Computed properties of Ti2GaB6 (R-3m)

Ti2GaB6 was derived from AlB2 (P6/mmm) by replacing 33.3% of the Al by Ga in an ordered pattern, then replacing Al by Ti.

Method
We optimised the atoms and lattice with plane-wave r2SCAN in our DFT code, keeping the symmetry. For comparison we relaxed it with the hybrid HSE06 (our DFT code), PBEsol (our DFT code) and the machine-learned potential PET-OMat-S.

Computing times, on virtual CPUs of a shared AMD EPYC server
Method | k-points | One run
r2SCAN (our DFT code) | 8×8×8 | 31 s on 1 CPU
PBEsol (our DFT code) | 8×8×8 | 16 s on 1 CPU
r2SCAN+rVV10 (our DFT code) | 8×8×8 | 17 s on 1 CPU
HSE06 (our DFT code) | 8×8×8 | 34 s on 4 CPUs
RPA@PBEsol (VASP) | n/a | not given
PET-OMat-S | n/a | under 1 s on 1 CPU
PBEsol+DMFT (w2dynamics) | 12×12×12 | not given
One run is the wall time to compute the 9-atom cell from scratch, at fixed geometry with those k-points, plus any analysis of its bands, orbitals and charges, which differs between methods. The RPA's time for a cell covers about twenty starts of its program, on the primitive cell and several k-meshes, which count as one run. DMFT's k-points and times are for primitive cells, which can have fewer atoms, and one run covers its bands and all the iterations of its loop.

HSE06 tends to make a metal's bands too wide and its moments too large, so a GGA is often nearer to measurement. The density of states is a broadened average over interpolated bands, and can be 20% or more from the value at the Fermi level itself.

Properties
Property | r2SCAN | HSE06 | PBEsol | PET-OMat-S
Formation energy (eV/atom) | −0.515 | −0.542 | −0.537 | −0.466
Volume per atom (Å³) | 8.72 | 8.62 | 8.59 | 8.83
Bulk modulus (GPa) | n/a | 236 | 230 | 241
Density of states at E_F (states/eV per atom) | 0.19 | 0.15 | 0.20 | n/a
Shear modulus (GPa) | n/a | 183 | 173 | 174
Debye temperature from elasticity (K) | n/a | 977 | 949 | 957
Highest phonon at Γ (cm⁻¹) | 937 | 967 | 940 | 917

It has no band gap in r2SCAN, and the states at the Fermi level are mainly Ti d and B p. It has none in HSE06 either. Dynamical mean-field theory (PBEsol+DMFT in w2dynamics; U = 3.7 eV and J = 0.57 eV on Ti d) describes the paramagnet at 600 K. Such results depend on U and J. The paramagnet is a Fermi liquid. It has a mass enhancement of 1.1 and no large unscreened d moment.

Stability
At 0 K, r2SCAN finds no imaginary vibration at the zone centre. The RPA's numerical error is about 5 meV per atom in a crystal with a clear gap and 15 in one without (40 in a magnetic metal), or at times three times that, so it doesn't resolve smaller differences. In RPA@PBEsol (VASP), at the r2SCAN geometry and so with some strain energy, this crystal's formation energy from the elements is −0.490 eV/atom.

Structure
The crystal is trigonal (R-3m). Its primitive cell in POSCAR format:
Ti2GaB6
1.0
-3.0049 0 -3.346
1.5025 2.6023 -3.346
1.5025 -2.6023 -3.346
B Ga Ti
6 1 2
Direct
0.833 0.167 0.5
0.167 0.5 0.833
0.5 0.833 0.167
0.5 0.167 0.833
0.833 0.5 0.167
0.167 0.833 0.5
0 0 0
0.3368 0.3368 0.3368
0.6632 0.6632 0.6632